Tetragonal Sn3Sb5 from first principles

Sn3Sb5 was built from Sb (R-3m) by replacing 37.5% of the Sb by Bi in an ordered pattern, then rearranging the Bi and Sb atoms into a pattern of space group Cm, then replacing Bi by Sn.

How was it computed?
GPAW relaxed the cell in PBE, with GPAW's PBE PAW data sets, plane waves to 550 eV, Gaussian smearing of 0.1 eV. A copy was also relaxed with the machine-learned potential PET-MAD-S 1.6.

Computing times, on virtual CPUs of a shared server
Method | k-points | One run
PBE (GPAW) | 6×6×6 | 14 min on 8 CPUs
r2SCAN+SOC (VASP) | 6×6×6 | not given
PET-MAD-S 1.6 | n/a | under 1 s on 1 CPU
One run is the wall time to compute the 8-atom cell from scratch, at fixed geometry with those k-points, plus any analysis of its bands, orbitals and charges, which differs between methods.

The density of states is a broadened average over interpolated bands, and can be 20% or more from the value at the Fermi level itself.

Where are the atoms?
data_Sn3Sb5
_symmetry_space_group_name_H-M 'P4mm'
_symmetry_Int_Tables_number 99
_cell_length_a 6.102
_cell_length_b 6.102
_cell_length_c 6.534
_cell_angle_alpha 90
_cell_angle_beta 90
_cell_angle_gamma 90
loop_
_atom_site_label
_atom_site_fract_x
_atom_site_fract_y
_atom_site_fract_z
Sn1 0 0.5 0.7184
Sb1 0 0 0.225
Sb2 0.5 0.5 0.2336
Sb3 0 0.5 0.2686
Sn2 0.5 0.5 0.7878
Sb4 0 0 0.785

What is known of its stability?
At 0 K, PET-MAD-S 1.6 finds no imaginary vibration in a supercell of 64 atoms.

What does the calculation predict?
Property | Method and value
Formation energy (eV/atom) | PBE gives 0.017, PET-MAD-S 1.6 gives 0.040
Volume per atom (Å³) | PBE gives 30.41, PET-MAD-S 1.6 gives 30.59
Bulk modulus (GPa) | PET-MAD-S 1.6 gives 36
Density of states at E_F (states/eV per atom) | PBE gives 0.28

It has no band gap in PBE, and the states at the Fermi level are mainly Sb p and Sn p.